Relaxed structures: Mg6CuSb

The amount of In in Mg6CuSb was varied, by putting it in place of one Mg atom (next to 10 Mg and 2 Sb) in cells of 64, 32 and 16 atoms. In each cell the atoms and the lattice relaxed.

Mg6CuSb (Amm2), relaxed in r2SCAN:
{"group": "Amm2", "cell": {"a": 4.925, "b": 6.134, "c": 11.262}, "sites": [["Cu", "2a", 0, 0, 0.8889], ["Mg", "2a", 0, 0, 0.3297], ["Mg", "2b", 0.5, 0, 0.1622], ["Mg", "4d", 0, 0.2479, 0.0785], ["Mg", "4e", 0.5, 0.237, 0.9025], ["Sb", "2b", 0.5, 0, 0.6574]]}

Mg6CuSb (Amm2), relaxed in PBEsol:
{"group": "Amm2", "cell": {"a": 4.92, "b": 6.105, "c": 11.183}, "sites": [["Cu", "2a", 0, 0, 0.8836], ["Mg", "2a", 0, 0, 0.3293], ["Mg", "2b", 0.5, 0, 0.1633], ["Mg", "4d", 0, 0.2475, 0.0787], ["Mg", "4e", 0.5, 0.2375, 0.9034], ["Sb", "2b", 0.5, 0, 0.6595]]}

In substituting for Mg (next to 10 Mg and 2 Sb) in Mg6CuSb (Amm2), 2.08% In, relaxed in r2SCAN:
{"group": "Fmm2", "cell": {"a": 12.301, "b": 19.918, "c": 22.151}, "sites": [["Cu", "8c", 0, 0.125, 0.4325], ["Cu", "8c", 0, 0.1261, 0.934], ["Cu", "16e", 0.2492, 0.1249, 0.6819], ["In", "4a", 0, 0, 0.7911], ["Mg", "4a", 0, 0, 0.2946], ["Mg", "8b", 0.25, 0.25, 0.0442], ["Mg", "8c", 0, 0.1253, 0.2095], ["Mg", "8c", 0, 0.1254, 0.709], ["Mg", "8c", 0, 0.2493, 0.7944], ["Mg", "8d", 0.1183, 0, 0.4248], ["Mg", "8d", 0.1197, 0, 0.9225], ["Mg", "8d", 0.1295, 0, 0.1732], ["Mg", "8d", 0.1347, 0, 0.6732], ["Mg", "8d", 0.2492, 0, 0.0441], ["Mg", "16e", 0.1192, 0.2498, 0.4235], ["Mg", "16e", 0.1238, 0.124, 0.8347], ["Mg", "16e", 0.1239, 0.1257, 0.3352], ["Mg", "16e", 0.1257, 0.125, 0.085], ["Mg", "16e", 0.1261, 0.125, 0.5846], ["Mg", "16e", 0.1316, 0.2499, 0.1742], ["Mg", "16e", 0.2495, 0.1249, 0.9594], ["Sb", "4a", 0, 0, 0.0447], ["Sb", "4a", 0, 0, 0.5495], ["Sb", "8b", 0.25, 0.25, 0.2978], ["Sb", "8c", 0, 0.2499, 0.5468], ["Sb", "8d", 0.242, 0, 0.2972]]}

In substituting for Mg (next to 10 Mg and 2 Sb) in Mg6CuSb (Amm2), 2.08% In, relaxed in PBEsol:
{"group": "Fmm2", "cell": {"a": 12.236, "b": 19.899, "c": 22.003}, "sites": [["Cu", "8c", 0, 0.1254, 0.4358], ["Cu", "8c", 0, 0.1256, 0.9366], ["Cu", "16e", 0.2497, 0.1249, 0.685], ["In", "4a", 0, 0, 0.7915], ["Mg", "4a", 0, 0, 0.2938], ["Mg", "8b", 0.25, 0.25, 0.0436], ["Mg", "8c", 0, 0.1253, 0.7093], ["Mg", "8c", 0, 0.1253, 0.2096], ["Mg", "8c", 0, 0.2492, 0.7937], ["Mg", "8d", 0.1184, 0, 0.4242], ["Mg", "8d", 0.1202, 0, 0.9216], ["Mg", "8d", 0.1291, 0, 0.1723], ["Mg", "8d", 0.1344, 0, 0.6732], ["Mg", "8d", 0.2493, 0, 0.0434], ["Mg", "16e", 0.1194, 0.2499, 0.9228], ["Mg", "16e", 0.1236, 0.1257, 0.3354], ["Mg", "16e", 0.124, 0.1241, 0.8344], ["Mg", "16e", 0.1257, 0.125, 0.0849], ["Mg", "16e", 0.1263, 0.1249, 0.5849], ["Mg", "16e", 0.1313, 0.2499, 0.1735], ["Mg", "16e", 0.2497, 0.1249, 0.9595], ["Sb", "4a", 0, 0, 0.0428], ["Sb", "4a", 0, 0, 0.5481], ["Sb", "8b", 0.25, 0.25, 0.2964], ["Sb", "8c", 0, 0.2496, 0.5455], ["Sb", "8d", 0.2423, 0, 0.2957]]}

In substituting for Mg (next to 10 Mg and 2 Sb) in Mg6CuSb (Amm2), 4.17% In, relaxed in r2SCAN:
{"group": "Cmm2", "cell": {"a": 9.842, "b": 12.412, "c": 11.146}, "sites": [["Cu", "4c", 0.25, 0.25, 0.6102], ["Cu", "4d", 0.2461, 0, 0.1164], ["In", "2b", 0, 0.5, 0.8321], ["Mg", "2a", 0, 0, 0.8393], ["Mg", "4c", 0.25, 0.25, 0.1699], ["Mg", "4d", 0.2499, 0.5, 0.6682], ["Mg", "4e", 0, 0.1188, 0.0972], ["Mg", "4e", 0, 0.1304, 0.5977], ["Mg", "4e", 0, 0.2488, 0.3387], ["Mg", "4e", 0, 0.3643, 0.5974], ["Mg", "4e", 0, 0.3817, 0.0992], ["Mg", "8f", 0.2462, 0.377, 0.9212], ["Mg", "8f", 0.2498, 0.3736, 0.4193], ["Sb", "2a", 0, 0, 0.3414], ["Sb", "2b", 0, 0.5, 0.3456], ["Sb", "4e", 0, 0.2424, 0.845]]}

In substituting for Mg (next to 10 Mg and 2 Sb) in Mg6CuSb (Amm2), 4.17% In, relaxed in PBEsol:
{"group": "Cmm2", "cell": {"a": 9.913, "b": 12.308, "c": 10.982}, "sites": [["Cu", "4c", 0.25, 0.25, 0.621], ["Cu", "4d", 0.2469, 0, 0.1232], ["In", "2b", 0, 0.5, 0.8343], ["Mg", "2a", 0, 0, 0.8376], ["Mg", "4c", 0.25, 0.25, 0.1692], ["Mg", "4d", 0.2498, 0.5, 0.6686], ["Mg", "4e", 0, 0.119, 0.0956], ["Mg", "4e", 0, 0.1293, 0.5953], ["Mg", "4e", 0, 0.2491, 0.3369], ["Mg", "4e", 0, 0.3651, 0.5974], ["Mg", "4e", 0, 0.3808, 0.0959], ["Mg", "8f", 0.2469, 0.3764, 0.9195], ["Mg", "8f", 0.2496, 0.3733, 0.4198], ["Sb", "2a", 0, 0, 0.3388], ["Sb", "2b", 0, 0.5, 0.3418], ["Sb", "4e", 0, 0.2427, 0.8421]]}

In substituting for Mg (next to 10 Mg and 2 Sb) in Mg6CuSb (Amm2), 8.33% In, relaxed in r2SCAN:
16
Lattice="0 -6.2254 0 4.956 -3.1127 5.5132 -4.956 -3.1127 5.5132" pbc="T T T"
Mg 0.013 -4.691 0.892
Mg 0.013 -1.534 0.892
Mg -0.019 -6.225 3.666
Cu 0.039 -3.113 4.212
Mg -2.478 -7.876 4.414
Mg -2.478 -4.575 4.414
Mg 2.478 -7.877 4.469
Mg 2.478 -4.574 4.469
Mg -0.013 -7.804 6.405
Mg -0.013 -4.647 6.405
Sb -2.478 -6.225 7.238
Sb 2.478 -6.225 7.174
Mg 2.478 -9.338 7.286
In -2.478 -9.338 7.373
Mg 0.019 -9.338 9.179
Cu -0.039 -6.225 9.725

In substituting for Mg (next to 10 Mg and 2 Sb) in Mg6CuSb (Amm2), 8.33% In, relaxed in PBEsol:
16
Lattice="0 -6.1944 0 4.9458 -3.0972 5.4767 -4.9458 -3.0972 5.4767" pbc="T T T"
Mg 0.008 -4.668 0.886
Mg 0.008 -1.527 0.886
Mg -0.015 -6.194 3.636
Cu 0.036 -3.097 4.119
Mg -2.473 -7.832 4.404
Mg 2.473 -7.834 4.446
Mg -2.473 -4.557 4.404
Mg 2.473 -4.555 4.446
Mg -0.008 -7.765 6.363
Mg -0.008 -4.624 6.363
Sb -2.473 -6.194 7.226
Sb 2.473 -6.194 7.171
In -2.473 -9.292 7.314
Mg 2.473 -9.292 7.255
Mg 0.015 -9.292 9.113
Cu -0.036 -6.194 9.596
